Relaxed structures: PdCo2

Films of PdCo2 with (10-10) faces were cut to different thicknesses. Each has the bulk's composition, and bare surfaces. The in-plane lattice was held at the bulk's, and all atoms relaxed.

The (10-10) surface of PdCo2 (P63/mmc), 3.6 Å film, spin-polarized, relaxed in PBE (VASP):
6
Lattice="4.1853 0 0 0 5.0741 0 0 0 15.4164" pbc="T T F"
Pd 0 3.806 6.239
Co 0 1.269 6.811
Co 2.093 0 7.708
Co 2.093 2.537 7.708
Co 0 3.806 8.605
Pd 0 1.269 9.177

The (10-10) surface of PdCo2 (P63/mmc), 7.2 Å film, spin-polarized, relaxed in PBE (VASP):
12
Lattice="4.1853 0 0 0 5.0741 0 0 0 19.041" pbc="T T F"
Pd 0 3.806 6.398
Co 0 1.269 6.622
Co 2.093 0.023 7.697
Co 2.093 2.514 7.697
Co 0 3.806 8.788
Pd 0 1.269 8.989
Pd 2.093 3.806 10.052
Co 2.093 1.269 10.253
Co 0 2.56 11.344
Co 0 5.051 11.344
Co 2.093 3.806 12.419
Pd 2.093 1.269 12.642

The (10-10) surface of PdCo2 (P63/mmc), 10.9 Å film, spin-polarized, relaxed in PBE (VASP):
18
Lattice="4.1853 0 0 0 5.0741 0 0 0 22.6655" pbc="T T F"
Pd 0 3.806 6.451
Co 0 1.269 6.587
Co 2.093 0.019 7.715
Co 2.093 2.518 7.715
Co 0 3.806 8.841
Pd 0 1.269 8.95
Co 2.093 1.269 10.15
Pd 2.093 3.806 10.1
Co 0 0 11.333
Co 0 2.537 11.333
Co 2.093 3.806 12.516
Pd 2.093 1.269 12.566
Pd 0 3.806 13.715
Co 0 1.269 13.824
Co 2.093 2.556 14.95
Co 2.093 5.055 14.95
Co 0 3.806 16.079
Pd 0 1.269 16.215

The (10-10) surface of PdCo2 (P63/mmc), 14.5 Å film, spin-polarized, relaxed in PBE (VASP):
24
Lattice="4.1853 0 0 0 5.0741 0 0 0 26.2901" pbc="T T F"
Pd 0 3.806 6.444
Co 0 1.269 6.575
Co 2.093 0.017 7.707
Co 2.093 2.52 7.707
Co 0 3.806 8.835
Pd 0 1.269 8.941
Co 2.093 1.269 10.133
Pd 2.093 3.806 10.103
Co 0 2.541 11.336
Co 0 5.07 11.336
Co 2.093 3.806 12.524
Pd 2.093 1.269 12.55
Pd 0 3.806 13.74
Co 0 1.269 13.766
Co 2.093 0.004 14.955
Co 2.093 2.533 14.955
Pd 0 1.269 16.187
Co 0 3.806 16.157
Pd 2.093 3.806 17.35
Co 2.093 1.269 17.455
Co 0 2.554 18.583
Co 0 5.057 18.583
Co 2.093 3.806 19.715
Pd 2.093 1.269 19.846
